Relaxed structures: CaFCl

One point defect at a time was put into CaFCl: Ca vacancy; Cl interstitial. The perfect cell has 48 atoms. Its lattice was held, and the atoms relaxed.

A neutral Ca vacancy in CaFCl (P4/nmm), 48-atom cell, spin-polarized, relaxed in PBE:
{"group": "I4mm", "cell": {"a": 11.048, "c": 13.929}, "sites": [["Ca", "2a", 0, 0, 0.0231], ["Ca", "4b", 0, 0.5, 0.0316], ["Ca", "8c", 0.2462, 0.2462, 0.5292], ["Ca", "8d", 0, 0.2451, 0.7169], ["Ca", "8d", 0, 0.2465, 0.2179], ["Cl", "2a", 0, 0, 0.2975], ["Cl", "2a", 0, 0, 0.8048], ["Cl", "4b", 0, 0.5, 0.3011], ["Cl", "8c", 0.2425, 0.2425, 0.3059], ["Cl", "8d", 0, 0.2521, 0.9454], ["Cl", "8d", 0, 0.2629, 0.4478], ["F", "8c", 0.125, 0.125, 0.1205], ["F", "8c", 0.1357, 0.1357, 0.6339], ["F", "16e", 0.1227, 0.3745, 0.1264]]}

A neutral Cl interstitial in CaFCl (P4/nmm), 48-atom cell, spin-polarized, relaxed in PBE:
{"group": "I-42m", "cell": {"a": 11.048, "c": 13.929}, "sites": [["Ca", "8i", 0.1235, 0.1235, 0.6597], ["Ca", "8i", 0.1299, 0.1299, 0.1505], ["Ca", "16j", 0.1172, 0.3705, 0.3438], ["Cl", "2a", 0, 0, 0], ["Cl", "8i", 0.118, 0.118, 0.4208], ["Cl", "8i", 0.1634, 0.1634, 0.9284], ["Cl", "16j", 0.1179, 0.3732, 0.5765], ["F", "4d", 0, 0.5, 0.25], ["F", "4e", 0, 0, 0.2338], ["F", "8i", 0.2475, 0.2475, 0.2455], ["F", "16j", 0.0021, 0.2482, 0.7561]]}
